Computed properties of Y4SeTe5 (C2/m)

This crystal was modelled from Sc4STe5 (C2/m) by replacing Sc by Y, then replacing S by Se.

How was it computed?
Structure relaxed by PBEsol in our DFT code. Relaxed separately: the machine-learned potential MACE-MPA-0, r2SCAN (our DFT code) and the hybrid HISS (our DFT code).

Computing times, on virtual CPUs of a shared AMD EPYC server
Method | k-points | One run
PBEsol (our DFT code) | 8×4×8 | 2.4 min on 1 CPU
r2SCAN-L (VASP) | 8×4×8 | not given
r2SCAN (our DFT code) | 8×4×8 | 64 s on 2 CPUs
HISS (our DFT code) | 8×4×8 | 1.7 min on 16 CPUs
MACE-MPA-0 | n/a | under 1 s on 1 CPU
One run is the wall time to compute the 10-atom cell from scratch, at fixed geometry with those k-points, plus any analysis of its bands, orbitals and charges, which differs between methods.

HISS is a doubly range-separated hybrid on PBE, with exact exchange only at middle range. The density of states is a broadened average over interpolated bands, and can be 20% or more from the value at the Fermi level itself.

Where are the atoms?
The crystal is monoclinic, C2/m (No. 12), with a = 18.477 Å, b = 4.211 Å, c = 8.501 Å, β = 103.8°. Its sites are Se 2c (0, 0, 1/2); Y 4i (0.1684, 0, 0.593), 4i (0.4966, 0, 0.250); Te 2a (0, 0, 0), 4i (0.6637, 0, 0.329), 4i (0.3331, 0, 0.160).

What does the calculation predict?
Formation energy (eV/atom): PBEsol gives −1.419, MACE-MPA-0 gives −1.469, r2SCAN gives −1.699
Volume per atom (Å³): PBEsol gives 32.11, MACE-MPA-0 gives 34.50, r2SCAN gives 34.13, HISS gives 33.94
Bulk modulus (GPa): PBEsol gives 33, MACE-MPA-0 gives 29, r2SCAN gives 34
Density of states at E_F (states/eV per atom): PBEsol gives 0.18, r2SCAN gives 0.07
Shear modulus (GPa): PBEsol gives 19, MACE-MPA-0 gives 18, r2SCAN gives 20
Debye temperature from elasticity (K): PBEsol gives 193, MACE-MPA-0 gives 191, r2SCAN gives 200
Highest phonon at Γ (cm⁻¹): PBEsol gives 200, MACE-MPA-0 gives 190, r2SCAN gives 206

It has no band gap in PBEsol, and the states at the Fermi level are mainly Te p and Y d.

What is known of its stability?
At 0 K, PBEsol finds no imaginary vibration at the zone centre.